Relaxed structures: Sr3V2O8

In Sr3V2O8, one V atom in 4 was replaced by Ga or As. All runs used one cell of 26 atoms, in which the atoms and the lattice relaxed.

Ga substituting for V in Sr3V2O8 (R-3m), 1 in 4, spin-polarized, relaxed in r2SCAN:
26
Lattice="2.7818 4.8183 0 -2.7818 4.8183 0 -2.7818 -1.6061 13.6526" pbc="T T T"
O 0 6.424 0.205
Ga 0 3.212 1.393
O 0 1.54 2.168
O -1.448 4.048 2.168
O 1.448 4.048 2.168
Sr 0 6.424 2.701
Sr -2.782 4.818 4.204
O -1.391 2.409 4.784
O 0 4.819 4.784
O -1.39 7.227 4.784
V 0 3.212 5.364
O -2.782 4.818 6.626
Sr -2.782 1.606 6.829
O 0 3.212 7.064
V -2.782 4.818 8.317
O -1.391 0.803 8.902
O -2.782 3.212 8.902
O -1.391 5.621 8.902
Sr 0 3.212 9.483
Sr -2.782 1.606 10.919
O -4.169 4.017 11.554
O -1.395 4.017 11.554
O -2.782 6.42 11.554
V -2.782 4.818 12.152
O -2.782 1.606 13.266
Sr 0 3.212 13.564

Ga substituting for V in Sr3V2O8 (R-3m), 1 in 4, spin-polarized, relaxed in PBEsol:
26
Lattice="2.7711 4.7998 0 -2.7711 4.7998 0 -2.7711 -1.5999 13.526" pbc="T T T"
O 0 6.4 0.222
Ga 0 3.2 1.414
O 0 1.502 2.132
O -1.47 4.049 2.132
O 1.47 4.049 2.132
Sr 0 6.4 2.678
Sr -2.771 4.8 4.147
O -1.393 2.396 4.728
O 0 4.808 4.728
O -1.378 7.195 4.728
V 0 3.2 5.308
O -2.771 4.8 6.55
Sr -2.771 1.6 6.768
O 0 3.2 7.006
V -2.771 4.8 8.24
O -1.393 0.804 8.822
O -2.771 3.191 8.822
O -1.378 5.604 8.822
Sr 0 3.2 9.407
Sr -2.771 1.6 10.824
O -4.159 3.999 11.443
O -1.384 3.999 11.443
O -2.771 6.402 11.443
V -2.771 4.8 12.04
O -2.771 1.6 13.145
Sr 0 3.2 13.48

As substituting for V in Sr3V2O8 (R-3m), 1 in 4, relaxed in r2SCAN:
26
Lattice="2.8019 4.853 0 -2.8019 4.853 0 -2.8019 -1.6177 13.4051" pbc="T T T"
O 0 6.471 0.229
As 0 3.235 1.466
O 0 1.637 2.026
O -1.384 4.035 2.026
O 1.384 4.034 2.026
Sr 0 6.471 2.64
Sr -2.802 4.853 4.061
O -1.395 2.43 4.662
O 0 4.846 4.662
O -1.407 7.283 4.662
V 0 3.235 5.242
O -2.802 4.853 6.472
Sr -2.802 1.618 6.708
O 0 3.235 6.934
V -2.802 4.853 8.167
O -1.395 0.805 8.746
O -2.802 3.242 8.746
O -1.407 5.658 8.746
Sr 0 3.235 9.345
Sr -2.802 1.618 10.789
O -4.197 4.048 11.363
O -1.407 4.048 11.363
O -2.802 6.464 11.363
V -2.802 4.853 11.943
O -2.802 1.618 13.193
Sr 0 3.235 13.388

As substituting for V in Sr3V2O8 (R-3m), 1 in 4, relaxed in PBEsol:
26
Lattice="2.7868 4.8268 0 -2.7868 4.8268 0 -2.7868 -1.6089 13.3261" pbc="T T T"
O 0 6.436 0.235
As 0 3.218 1.459
O 0 1.61 2.02
O -1.392 4.022 2.02
O 1.392 4.022 2.02
Sr 0 6.436 2.627
Sr -2.787 4.827 4.041
O -1.396 2.412 4.633
O 0 4.829 4.633
O -1.391 7.239 4.633
V 0 3.218 5.212
O -2.787 4.827 6.426
Sr -2.787 1.609 6.67
O 0 3.218 6.904
V -2.787 4.827 8.121
O -1.396 0.806 8.699
O -2.787 3.215 8.699
O -1.391 5.633 8.699
Sr 0 3.218 9.292
Sr -2.787 1.609 10.722
O -4.182 4.021 11.289
O -1.392 4.021 11.289
O -2.787 6.438 11.289
V -2.787 4.827 11.87
O -2.787 1.609 13.098
Sr 0 3.218 13.302

As substituting for V in Sr3V2O8 (R-3m), 1 in 4, relaxed in HSE06:
26
Lattice="2.8149 4.8755 0 -2.8149 4.8755 0 -2.8149 -1.6252 13.3435" pbc="T T T"
O 0 6.501 0.224
As 0 3.25 1.453
O 0 1.655 2.009
O -1.381 4.048 2.009
O 1.381 4.048 2.009
Sr 0 6.501 2.635
Sr -2.815 4.876 4.041
O -1.39 2.448 4.652
O 0 4.855 4.652
O -1.425 7.324 4.652
V 0 3.25 5.223
O -2.815 4.876 6.446
Sr -2.815 1.625 6.678
O 0 3.25 6.898
V -2.815 4.876 8.125
O -1.39 0.802 8.694
O -2.815 3.271 8.694
O -1.425 5.678 8.694
Sr 0 3.25 9.308
Sr -2.815 1.625 10.734
O -4.204 4.073 11.321
O -1.426 4.073 11.321
O -2.815 6.48 11.321
V -2.815 4.876 11.892
O -2.815 1.625 13.126
Sr 0 3.25 13.323
